Computed properties of TaZrV2N4 (Pmm2)

This crystal was modelled from TaNbV2N4 (Pmm2; itself made from TaN by substitution) by replacing Nb by Zr.

How was it computed?
Structure relaxed by r2SCAN in a DFT program. Relaxed separately: the hybrid HSE06.

Computing times, on virtual CPUs of a shared AMD EPYC server
Method | k-points | One run
r2SCAN | 13×7×8 | 97 s on 1 CPU
r2SCAN+SOC | 13×7×8 | 1.9 min on 2 CPUs
HSE06 | 11×6×7 | 78 s on 4 CPUs
HSE12s | 11×6×7 | 1.7 min on 4 CPUs
PBEsol+DMFT (w2dynamics) | 14×8×8 | not given
One run is the wall time to compute the 8-atom cell from scratch, at fixed geometry with those k-points, plus any analysis of its bands, orbitals and charges, which differs between methods. DMFT's k-points and times are for primitive cells, which can have fewer atoms, and one run covers its bands and all the iterations of its loop.

The resistivity is only the part that phonons cause in a perfect, ordered crystal, by the Boltzmann equation with harmonic phonons and no thermal expansion. In tests, half of 74 compounds measured 1.1 to 2 times r2SCAN's value, or 1.2 to 2.1 times PBEsol's, in part from their defects. A quarter measured more, carbides often several times as much, and a few about a third less than was computed. Spin-orbit coupling is left out, and can matter with Ta: in tests with Ta, W, Re, Ir and Pt, leaving it out put the resistivity 4 to 36% low. The mean over directions is the inverse of the mean conductivity, and is near a polycrystal's value. HSE06 tends to make a metal's bands too wide and its moments too large, so a GGA is often nearer to measurement.

Where are the atoms?
The crystal is orthorhombic (Pmm2). Its primitive cell in JSON:
{"lattice_angstrom": [[2.9036, 0.0, 0.0], [0.0, 5.5575, 0.0], [0.0, 0.0, 5.02]], "species": ["N", "N", "N", "N", "V", "V", "Zr", "Ta"], "fractional": [[0.5, 0.7643, 0.8301], [0.5, 0.2357, 0.8301], [0.0, 0.7509, 0.3414], [0.0, 0.2491, 0.3414], [0.0, 0.0, 0.9902], [0.5, 0.5, 0.4959], [0.0, 0.5, 0.0007], [0.5, 0.0, 0.5037]]}

What does the calculation predict?
Method | Formation energy (eV/atom) | Volume per atom (Å³) | Resistivity from phonons at 300 K (mean over directions), in μΩ cm
r2SCAN | −1.308 | 10.13 | 47.9
HSE06 | −1.239 | 9.97 | n/a

It has no band gap in r2SCAN, and the states at the Fermi level are mainly V d. It has none in HSE06 or HSE12s either. PBEsol in a DFT program disagrees on the resistivity from phonons at 300 K (mean over directions), giving 34.5 μΩ cm. Dynamical mean-field theory (PBEsol+DMFT in w2dynamics; U = 5.8 eV and J = 0.64 eV on V d; a static U of 6 eV on N p) describes the paramagnet at 600 K. Such results depend on U and J, and some true Mott insulators stay metals. The paramagnet is a Fermi liquid. It has a mass enhancement of 1.3 and no large unscreened d moment.

What is known of its stability?
At 0 K, r2SCAN finds no imaginary vibration in a supercell of 240 atoms.